Relaxed structures: Si4Ge3Sn

Biaxial strain was applied to Si4Ge3Sn in the (100) plane. Positive strain is tensile. Indices refer to the conventional cell of the ordered crystal (Pm). The atoms and the rest of the lattice relaxed, so that the only stress is the imposed one.

Si4Ge3Sn (Pm), relaxed in PBE (VASP):
{"group": "Pm", "cell": {"a": 6.63, "b": 4.014, "c": 6.983, "beta": 90.01}, "sites": [["Ge", "1a", 0.4251, 0, 0.3567], ["Ge", "1b", 0.4294, 0.5, 0.8126], ["Ge", "1b", 0.9623, 0.5, 0.1647], ["Si", "1a", 0.0614, 0, 0.3434], ["Si", "1a", 0.5677, 0, 0.6681], ["Si", "1a", 0.9317, 0, 0.6668], ["Si", "1b", 0.059, 0.5, 0.8227], ["Sn", "1b", 0.5636, 0.5, 0.1649]]}

Si4Ge3Sn (Pm), -1.5% biaxial strain in the (100) plane, relaxed in PBE (VASP):
{"group": "Pm", "cell": {"a": 6.665, "b": 3.954, "c": 6.878, "beta": 90.01}, "sites": [["Ge", "1a", 0.4229, 0, 0.6432], ["Ge", "1b", 0.4277, 0.5, 0.1876], ["Ge", "1b", 0.9617, 0.5, 0.8354], ["Si", "1a", 0.0625, 0, 0.6562], ["Si", "1a", 0.5687, 0, 0.3317], ["Si", "1a", 0.9303, 0, 0.3331], ["Si", "1b", 0.0601, 0.5, 0.1777], ["Sn", "1b", 0.5661, 0.5, 0.8352]]}

Si4Ge3Sn (Pm), -0.75% biaxial strain in the (100) plane, relaxed in PBE (VASP):
{"group": "Pm", "cell": {"a": 6.647, "b": 3.984, "c": 6.93, "beta": 90.0}, "sites": [["Ge", "1a", 0.424, 0, 0.3569], ["Ge", "1b", 0.4285, 0.5, 0.8127], ["Ge", "1b", 0.962, 0.5, 0.1645], ["Si", "1a", 0.062, 0, 0.3436], ["Si", "1a", 0.5682, 0, 0.6684], ["Si", "1a", 0.931, 0, 0.6666], ["Si", "1b", 0.0595, 0.5, 0.8222], ["Sn", "1b", 0.5648, 0.5, 0.165]]}

Si4Ge3Sn (Pm), +0.75% biaxial strain in the (100) plane, relaxed in PBE (VASP):
{"group": "Pm", "cell": {"a": 6.616, "b": 4.044, "c": 7.035, "beta": 90.01}, "sites": [["Ge", "1a", 0.4259, 0, 0.3566], ["Ge", "1b", 0.4302, 0.5, 0.8127], ["Ge", "1b", 0.9625, 0.5, 0.1648], ["Si", "1a", 0.061, 0, 0.3433], ["Si", "1a", 0.5673, 0, 0.668], ["Si", "1a", 0.9322, 0, 0.6667], ["Si", "1b", 0.0585, 0.5, 0.8227], ["Sn", "1b", 0.5624, 0.5, 0.165]]}

Si4Ge3Sn (Pm), +1.5% biaxial strain in the (100) plane, relaxed in PBE (VASP):
{"group": "Pm", "cell": {"a": 6.602, "b": 4.075, "c": 7.087, "beta": 90.02}, "sites": [["Ge", "1a", 0.4267, 0, 0.3566], ["Ge", "1b", 0.4309, 0.5, 0.8127], ["Ge", "1b", 0.9627, 0.5, 0.1649], ["Si", "1a", 0.0605, 0, 0.3433], ["Si", "1a", 0.5669, 0, 0.6679], ["Si", "1a", 0.9328, 0, 0.6666], ["Si", "1b", 0.0581, 0.5, 0.8228], ["Sn", "1b", 0.5614, 0.5, 0.1651]]}

Si4Ge3Sn (Pm), +1.5% biaxial strain in the (100) plane, other dimensions held, relaxed in PBE (VASP):
{"group": "Pm", "cell": {"a": 6.63, "b": 4.075, "c": 7.087, "beta": 90.01}, "sites": [["Ge", "1a", 0.4265, 0, 0.3565], ["Ge", "1b", 0.4307, 0.5, 0.8128], ["Ge", "1b", 0.9624, 0.5, 0.165], ["Si", "1a", 0.0609, 0, 0.3434], ["Si", "1a", 0.567, 0, 0.6677], ["Si", "1a", 0.9325, 0, 0.6666], ["Si", "1b", 0.0584, 0.5, 0.8228], ["Sn", "1b", 0.5617, 0.5, 0.1652]]}
